Relaxed structures: Fe3Ga

The amount of Ti in Fe3Ga was varied, by putting it in place of one Ga atom in cells of 36 and 16 atoms. In each cell the atoms and the lattice relaxed.

Fe3Ga (Pm-3m), spin-polarized, relaxed in LDA (GPAW):
{"group": "Pm-3m", "cell": {"a": 3.559}, "sites": [["Fe", "3c", 0, 0.5, 0.5], ["Ga", "1a", 0, 0, 0]]}

Ti substituting for Ga in Fe3Ga (Pm-3m), 11.1% Ti, spin-polarized, relaxed in PBEsol (our DFT code) (doubtful):
{"group": "R-3", "cell": {"a": 8.817, "c": 18.711}, "sites": [["Fe", "9e", 0, 0.5, 0], ["Fe", "18f", 0.0011, 0.8314, 0.887], ["Fe", "18f", 0.0016, 0.8349, 0.223], ["Fe", "18f", 0.0028, 0.1683, 0.4449], ["Fe", "18f", 0.0034, 0.5026, 0.3331], ["Ga", "6c", 0, 0, 0.3342], ["Ga", "18f", 0.0012, 0.6702, 0.1103], ["Ti", "3a", 0, 0, 0]]}

Ti substituting for Ga in Fe3Ga (Pm-3m), 11.1% Ti, spin-polarized, relaxed in r2SCAN (our DFT code) (doubtful):
{"group": "R-3", "cell": {"a": 8.941, "c": 18.973}, "sites": [["Fe", "9e", 0, 0.5, 0], ["Fe", "18f", 0.0007, 0.8314, 0.8869], ["Fe", "18f", 0.0012, 0.8345, 0.2229], ["Fe", "18f", 0.0021, 0.1676, 0.4449], ["Fe", "18f", 0.0035, 0.5023, 0.333], ["Ga", "6c", 0, 0, 0.3339], ["Ga", "18f", 0.001, 0.6692, 0.1104], ["Ti", "3a", 0, 0, 0]]}

Ti substituting for Ga in Fe3Ga (Pm-3m), 25% Ti, spin-polarized, relaxed in PBEsol (our DFT code) (doubtful):
{"group": "Im-3m", "cell": {"a": 7.208}, "sites": [["Fe", "24h", 0, 0.2521, 0.2521], ["Ga", "6b", 0, 0, 0.5], ["Ti", "2a", 0, 0, 0]]}

Ti substituting for Ga in Fe3Ga (Pm-3m), 25% Ti, spin-polarized, relaxed in LDA (Quantum ESPRESSO):
{"group": "Im-3m", "cell": {"a": 7.097}, "sites": [["Fe", "24h", 0, 0.252, 0.252], ["Ga", "6b", 0, 0, 0.5], ["Ti", "2a", 0, 0, 0]]}

Ti substituting for Ga in Fe3Ga (Pm-3m), 25% Ti, spin-polarized, relaxed in r2SCAN (our DFT code) (doubtful):
{"group": "Im-3m", "cell": {"a": 7.333}, "sites": [["Fe", "24h", 0, 0.2517, 0.2517], ["Ga", "6b", 0, 0, 0.5], ["Ti", "2a", 0, 0, 0]]}
